Relaxed structures: Ni2GeSi

In Ni2GeSi, a fraction x of the Ni atoms was replaced by Pd. Every composition used one cell of 8 atoms with 4 of these sites, and the atoms and the lattice relaxed.

Ni3PdGe2Si2 (Pm), relaxed in PBEsol (VASP):
{"group": "Pm", "cell": {"a": 5.338, "b": 3.413, "c": 5.788, "beta": 90.07}, "sites": [["Ge", "1b", 0.3114, 0.5, 0.1567], ["Ge", "1b", 0.8227, 0.5, 0.845], ["Ni", "1a", 0.01, 0, 0.0627], ["Ni", "1a", 0.5037, 0, 0.9412], ["Ni", "1b", 0.9918, 0.5, 0.4387], ["Pd", "1b", 0.4912, 0.5, 0.5607], ["Si", "1a", 0.171, 0, 0.6731], ["Si", "1a", 0.6982, 0, 0.3218]]}

NiPdGeSi (Pm), relaxed in PBEsol (VASP):
{"group": "Pm", "cell": {"a": 5.446, "b": 3.454, "c": 5.917, "beta": 90.3}, "sites": [["Ge", "1b", 0.1856, 0.5, 0.8289], ["Ge", "1b", 0.6701, 0.5, 0.1633], ["Ni", "1a", 0.4981, 0, 0.9363], ["Ni", "1b", 0.0059, 0.5, 0.4446], ["Pd", "1a", 0.9924, 0, 0.0673], ["Pd", "1b", 0.5134, 0.5, 0.5612], ["Si", "1a", 0.3092, 0, 0.3338], ["Si", "1a", 0.8254, 0, 0.6645]]}
